Relaxed structures: Cd6ZnTe7

One point defect at a time was put into Cd6ZnTe7: Te vacancy (site 7 of 7); O interstitial. The perfect cell has 42 atoms. Its lattice was held, and the atoms relaxed.

Cd6ZnTe7 (R3m), relaxed in HSE06:
{"group": "R3m", "cell": {"a": 4.597, "c": 79.013}, "sites": [["Cd", "3a", 0, 0, 0.0003], ["Cd", "3a", 0, 0, 0.2853], ["Cd", "3a", 0, 0, 0.4302], ["Cd", "3a", 0, 0, 0.5703], ["Cd", "3a", 0, 0, 0.7152], ["Cd", "3a", 0, 0, 0.8553], ["Te", "3a", 0, 0, 0.1092], ["Te", "3a", 0, 0, 0.2494], ["Te", "3a", 0, 0, 0.3943], ["Te", "3a", 0, 0, 0.5344], ["Te", "3a", 0, 0, 0.6793], ["Te", "3a", 0, 0, 0.8193], ["Te", "3a", 0, 0, 0.9644], ["Zn", "3a", 0, 0, 0.143]]}

A neutral Te vacancy (site 7 of 7) in Cd6ZnTe7 (R3m), 42-atom cell, relaxed in HSE06:
41
Lattice="-6.8954 -3.9811 0 -6.8954 3.9811 0 2.2985 -1.327 -26.3376" pbc="T T T"
Cd -6.392 -0.88 -25.897
Cd -4.732 1.994 -25.897
Te -6.719 -3.907 -25.341
Te -9.17 -0.19 -25.341
Cd -4.888 0.168 -23.212
Cd -9.367 0.12 -22.516
Cd -0.19 0.09 -22.516
Te -4.781 -2.402 -21.75
Te -2.609 1.36 -21.75
Te -7.004 1.39 -21.635
Cd -4.716 -2.521 -18.876
Cd -2.474 1.364 -18.876
Cd -6.971 1.371 -18.781
Te -7.045 -1.294 -17.82
Te -2.397 -1.27 -17.813
Te -11.596 -1.214 -17.82
Zn -11.561 -1.27 -15.129
Zn -6.979 -1.296 -15.129
Zn -2.376 -1.282 -15.124
Te -9.258 0.043 -14.302
Te -4.67 0.042 -14.328
Te -0.069 0.034 -14.302
Cd -4.606 0.005 -11.458
Cd -9.195 0.008 -11.432
Cd -0.008 -0.003 -11.432
Te -4.602 -2.65 -10.41
Te -6.885 1.321 -10.39
Te -2.305 1.329 -10.41
Cd -9.133 -2.669 -7.548
Cd -4.554 -2.7 -7.548
Cd -6.794 1.269 -7.52
Te -2.219 -1.373 -6.584
Te -6.835 -1.387 -6.467
Te -11.41 -1.349 -6.467
Cd -2.088 -1.448 -3.76
Cd -6.839 -1.476 -3.579
Cd -11.335 -1.301 -3.579
Te -4.454 -0.083 -2.837
Te 0.102 -0.155 -2.497
Te -9.008 -0.01 -2.497
Cd -4.012 -0.338 -0.113

A neutral Te vacancy (site 7 of 7) in Cd6ZnTe7 (R3m), 42-atom cell, relaxed in PBEsol:
41
Lattice="-6.8153 -3.9348 0 -6.8153 3.9348 0 2.2718 -1.3116 -26.0402" pbc="T T T"
Cd -6.281 -0.835 -25.563
Cd -4.689 1.922 -25.563
Te -6.613 -3.847 -25.057
Te -9.062 -0.219 -25.057
Cd -4.848 0.176 -23.019
Cd -9.273 0.13 -22.267
Cd -0.206 0.096 -22.267
Te -4.741 -2.345 -21.525
Te -2.612 1.344 -21.525
Te -6.918 1.371 -21.404
Cd -4.666 -2.479 -18.682
Cd -2.458 1.346 -18.682
Cd -6.888 1.354 -18.58
Te -6.975 -1.282 -17.624
Te -2.368 -1.256 -17.615
Te -11.464 -1.188 -17.624
Zn -11.427 -1.253 -14.963
Zn -6.9 -1.282 -14.963
Zn -2.346 -1.269 -14.957
Te -9.151 0.044 -14.151
Te -4.617 0.042 -14.186
Te -0.07 0.034 -14.151
Cd -9.087 0.01 -11.308
Cd -4.554 0.006 -11.345
Cd -0.008 -0.005 -11.308
Te -4.55 -2.616 -10.292
Te -6.803 1.305 -10.266
Te -2.281 1.313 -10.292
Cd -4.5 -2.668 -7.46
Cd -9.027 -2.638 -7.46
Cd -6.706 1.248 -7.425
Te -2.189 -1.359 -6.504
Te -6.756 -1.377 -6.374
Te -11.273 -1.33 -6.374
Cd -2.051 -1.439 -3.707
Cd -6.765 -1.467 -3.514
Cd -11.199 -1.277 -3.514
Te -4.396 -0.085 -2.815
Te 0.102 -0.159 -2.425
Te -8.898 -0.008 -2.425
Cd -3.934 -0.352 -0.116

A neutral Te vacancy (site 7 of 7) in Cd6ZnTe7 (R3m), 42-atom cell, relaxed in r2SCAN:
41
Lattice="-6.8835 -3.9742 0 -6.8835 3.9742 0 2.2945 -1.3247 -26.3174" pbc="T T T"
Cd -6.355 -0.856 -25.849
Cd -4.73 1.957 -25.849
Te -6.698 -3.898 -25.315
Te -9.152 -0.198 -25.315
Cd -4.889 0.173 -23.251
Cd -9.357 0.124 -22.491
Cd -0.197 0.093 -22.491
Te -4.779 -2.38 -21.738
Te -2.623 1.354 -21.738
Te -6.983 1.382 -21.619
Cd -4.709 -2.51 -18.868
Cd -2.476 1.359 -18.868
Cd -6.955 1.366 -18.768
Te -7.038 -1.295 -17.802
Te -2.39 -1.269 -17.794
Te -11.576 -1.206 -17.802
Zn -11.542 -1.265 -15.124
Zn -6.97 -1.294 -15.124
Zn -2.372 -1.28 -15.119
Te -9.244 0.044 -14.303
Te -4.664 0.043 -14.335
Te -0.071 0.035 -14.303
Cd -4.6 0.006 -11.467
Cd -9.179 0.01 -11.433
Cd -0.009 -0.004 -11.433
Te -4.596 -2.643 -10.406
Te -6.873 1.319 -10.382
Te -2.303 1.328 -10.406
Cd -9.118 -2.663 -7.546
Cd -4.547 -2.695 -7.546
Cd -6.777 1.264 -7.513
Te -2.214 -1.371 -6.577
Te -6.825 -1.388 -6.451
Te -11.388 -1.344 -6.451
Cd -2.076 -1.451 -3.755
Cd -6.831 -1.48 -3.564
Cd -11.312 -1.293 -3.564
Te -4.444 -0.084 -2.834
Te 0.102 -0.159 -2.47
Te -8.989 -0.009 -2.47
Cd -3.997 -0.342 -0.113

A neutral O interstitial in Cd6ZnTe7 (R3m), 42-atom cell, relaxed in HSE06:
43
Lattice="-6.8954 -3.9811 0 -6.8954 3.9811 0 2.2985 -1.327 -26.3376" pbc="T T T"
Te -9.222 -0.016 -25.368
Te -4.628 -0.019 -25.373
Te -0.031 -0.018 -25.374
Cd -9.268 -0.042 -22.538
Cd -4.671 -0.044 -22.542
Cd -0.073 -0.042 -22.545
Te -4.675 -2.699 -21.564
Te -6.971 1.284 -21.568
Te -2.374 1.282 -21.569
Cd -4.719 -2.725 -18.733
Cd -7.023 1.24 -18.74
Cd -2.438 1.259 -18.741
Te -7.029 -1.407 -17.765
Te -2.422 -1.399 -17.77
Te -4.733 2.578 -17.765
Zn -2.637 -1.523 -15.15
Zn -7.068 -1.295 -15.11
Zn -4.655 2.489 -15.11
Te -9.368 -0.155 -14.316
Te -4.819 -0.074 -14.316
Te -6.611 -3.817 -14.096
O -1.363 -0.788 -13.985
Cd -4.503 0.041 -11.492
Cd -9.111 0.061 -11.492
Cd -6.708 -3.872 -11.242
Te -9.11 -2.599 -10.491
Te -6.806 1.373 -10.492
Te -4.415 -2.549 -10.359
Cd -9.152 -2.62 -7.659
Cd -6.845 1.347 -7.659
Cd -4.515 -2.606 -7.534
Te -11.447 -1.308 -6.652
Te -6.857 -1.297 -6.652
Te -2.211 -1.276 -6.625
Cd -11.479 -1.327 -3.821
Cd -6.889 -1.315 -3.821
Cd -2.271 -1.311 -3.798
Te -6.871 -3.967 -2.833
Te -9.187 0.008 -2.841
Te -4.587 0.002 -2.841
Cd -9.223 -0.017 -0.011
Cd -4.627 -0.017 -0.011
Cd -0.024 -0.015 -0.004

A neutral O interstitial in Cd6ZnTe7 (R3m), 42-atom cell, relaxed in PBEsol:
43
Lattice="-6.8153 -3.9348 0 -6.8153 3.9348 0 2.2718 -1.3116 -26.0402" pbc="T T T"
Te -9.111 -0.014 -25.079
Te -4.573 -0.017 -25.086
Te -0.027 -0.017 -25.086
Cd -9.166 -0.043 -22.282
Cd -4.622 -0.048 -22.288
Cd -0.074 -0.042 -22.288
Te -4.623 -2.668 -21.308
Te -6.894 1.268 -21.322
Te -2.352 1.264 -21.323
Cd -4.662 -2.691 -18.507
Cd -6.947 1.222 -18.527
Cd -2.416 1.242 -18.529
Te -6.954 -1.394 -17.558
Te -4.684 2.546 -17.558
Te -2.39 -1.38 -17.546
Zn -2.63 -1.518 -14.965
Zn -7.023 -1.304 -14.937
Zn -4.64 2.44 -14.937
Te -9.295 -0.166 -14.166
Te -4.791 -0.097 -14.166
Te -6.557 -3.785 -13.938
O -1.404 -0.811 -13.734
Cd -4.434 0.046 -11.381
Cd -8.993 0.073 -11.381
Cd -6.597 -3.808 -11.115
Te -8.988 -2.561 -10.395
Te -6.712 1.367 -10.395
Te -4.334 -2.502 -10.232
Cd -9.033 -2.585 -7.596
Cd -6.755 1.338 -7.596
Cd -4.447 -2.568 -7.437
Te -11.302 -1.292 -6.588
Te -6.77 -1.273 -6.587
Te -2.165 -1.25 -6.552
Cd -11.335 -1.309 -3.789
Cd -6.801 -1.293 -3.788
Cd -2.229 -1.287 -3.756
Te -6.776 -3.913 -2.802
Te -9.072 0.013 -2.814
Te -4.524 0.006 -2.813
Cd -9.114 -0.016 -0.016
Cd -4.57 -0.015 -0.014
Cd -0.02 -0.012 -0.005

A neutral O interstitial in Cd6ZnTe7 (R3m), 42-atom cell, relaxed in r2SCAN:
43
Lattice="-6.8835 -3.9742 0 -6.8835 3.9742 0 2.2945 -1.3247 -26.3174" pbc="T T T"
Te -9.204 -0.015 -25.343
Te -4.62 -0.018 -25.349
Te -0.028 -0.017 -25.348
Cd -9.254 -0.042 -22.516
Cd -4.665 -0.046 -22.522
Cd -0.07 -0.04 -22.521
Te -4.664 -2.693 -21.529
Te -6.96 1.283 -21.543
Te -2.371 1.278 -21.544
Cd -4.697 -2.712 -18.698
Cd -7.011 1.24 -18.718
Cd -2.432 1.256 -18.719
Te -7.015 -1.403 -17.743
Te -2.405 -1.389 -17.717
Te -4.722 2.575 -17.743
Zn -2.65 -1.53 -15.113
Zn -7.081 -1.308 -15.103
Zn -4.674 2.47 -15.103
Te -9.376 -0.169 -14.318
Te -4.835 -0.087 -14.318
Te -6.623 -3.824 -14.103
O -1.398 -0.807 -13.916
Cd -4.482 0.042 -11.503
Cd -9.089 0.072 -11.502
Cd -6.684 -3.859 -11.251
Te -9.085 -2.589 -10.502
Te -6.785 1.375 -10.502
Te -4.396 -2.538 -10.354
Cd -9.129 -2.614 -7.673
Cd -6.829 1.349 -7.673
Cd -4.499 -2.597 -7.53
Te -11.421 -1.306 -6.657
Te -6.841 -1.289 -6.656
Te -2.197 -1.269 -6.623
Cd -11.454 -1.324 -3.829
Cd -6.873 -1.309 -3.828
Cd -2.259 -1.304 -3.798
Te -6.851 -3.956 -2.831
Te -9.167 0.01 -2.841
Te -4.574 0.005 -2.84
Cd -9.206 -0.017 -0.014
Cd -4.617 -0.015 -0.012
Cd -0.022 -0.013 -0.005
